Relaxed structures: MnGaGe

In MnGaGe, one Ga atom in 8 was replaced by Si or Zn. All runs used one cell of 24 atoms, in which the atoms and the lattice relaxed.

Si substituting for Ga in MnGaGe (P4/nmm), 1 in 8, spin-polarized, relaxed in r2SCAN:
{"group": "I4mm", "cell": {"a": 8.021, "c": 11.718}, "sites": [["Ga", "2a", 0, 0, 0.6463], ["Ga", "4b", 0, 0.5, 0.1492], ["Ga", "8c", 0.2493, 0.2493, 0.8525], ["Ge", "2a", 0, 0, 0.3531], ["Ge", "2a", 0, 0, 0.8575], ["Ge", "4b", 0, 0.5, 0.3606], ["Ge", "8c", 0.2492, 0.2492, 0.6419], ["Mn", "8d", 0, 0.2467, 0.0021], ["Mn", "8d", 0, 0.2505, 0.4995], ["Si", "2a", 0, 0, 0.1395]]}

Si substituting for Ga in MnGaGe (P4/nmm), 1 in 8, spin-polarized, relaxed in PBEsol:
{"group": "I4mm", "cell": {"a": 7.802, "c": 11.27}, "sites": [["Ga", "2a", 0, 0, 0.6505], ["Ga", "4b", 0, 0.5, 0.1459], ["Ga", "8c", 0.2481, 0.2481, 0.8558], ["Ge", "2a", 0, 0, 0.3484], ["Ge", "2a", 0, 0, 0.8688], ["Ge", "4b", 0, 0.5, 0.3662], ["Ge", "8c", 0.2492, 0.2492, 0.6373], ["Mn", "8d", 0, 0.2423, 0.4983], ["Mn", "8d", 0, 0.2501, 0.0042], ["Si", "2a", 0, 0, 0.1251]]}

Si substituting for Ga in MnGaGe (P4/nmm), 1 in 8, spin-polarized, relaxed in HSE06:
{"group": "I4mm", "cell": {"a": 8.345, "c": 11.887}, "sites": [["Ga", "2a", 0, 0, 0.6489], ["Ga", "4b", 0, 0.5, 0.1528], ["Ga", "8c", 0.25, 0.25, 0.3495], ["Ge", "2a", 0, 0, 0.3528], ["Ge", "2a", 0, 0, 0.8587], ["Ge", "4b", 0, 0.5, 0.3619], ["Ge", "8c", 0.2479, 0.2479, 0.6409], ["Mn", "8d", 0, 0.2475, 0.0022], ["Mn", "8d", 0, 0.2495, 0.4994], ["Si", "2a", 0, 0, 0.1424]]}

Zn substituting for Ga in MnGaGe (P4/nmm), 1 in 8, spin-polarized, relaxed in r2SCAN:
{"group": "I4mm", "cell": {"a": 8.041, "c": 11.792}, "sites": [["Ga", "2a", 0, 0, 0.6504], ["Ga", "4b", 0, 0.5, 0.1486], ["Ga", "8c", 0.2491, 0.2491, 0.3508], ["Ge", "2a", 0, 0, 0.359], ["Ge", "2a", 0, 0, 0.8613], ["Ge", "4b", 0, 0.5, 0.3596], ["Ge", "8c", 0.2472, 0.2472, 0.1399], ["Mn", "8d", 0, 0.2484, 0.5009], ["Mn", "8d", 0, 0.2511, 0.9992], ["Zn", "2a", 0, 0, 0.15]]}

Zn substituting for Ga in MnGaGe (P4/nmm), 1 in 8, spin-polarized, relaxed in PBEsol:
{"group": "I4mm", "cell": {"a": 7.72, "c": 11.601}, "sites": [["Ga", "2a", 0, 0, 0.6483], ["Ga", "4b", 0, 0.5, 0.1469], ["Ga", "8c", 0.249, 0.249, 0.3525], ["Ge", "2a", 0, 0, 0.3604], ["Ge", "2a", 0, 0, 0.8619], ["Ge", "4b", 0, 0.5, 0.3609], ["Ge", "8c", 0.2462, 0.2462, 0.1387], ["Mn", "8d", 0, 0.2495, 0.501], ["Mn", "8d", 0, 0.2506, 0.9988], ["Zn", "2a", 0, 0, 0.15]]}

Zn substituting for Ga in MnGaGe (P4/nmm), 1 in 8, spin-polarized, relaxed in HSE06:
{"group": "I4mm", "cell": {"a": 8.32, "c": 11.931}, "sites": [["Ga", "2a", 0, 0, 0.6532], ["Ga", "4b", 0, 0.5, 0.1514], ["Ga", "8c", 0.2493, 0.2493, 0.348], ["Ge", "2a", 0, 0, 0.3602], ["Ge", "2a", 0, 0, 0.8622], ["Ge", "4b", 0, 0.5, 0.3608], ["Ge", "8c", 0.248, 0.248, 0.1387], ["Mn", "8d", 0, 0.249, 0.5005], ["Mn", "8d", 0, 0.2501, 0.9995], ["Zn", "2a", 0, 0, 0.1532]]}
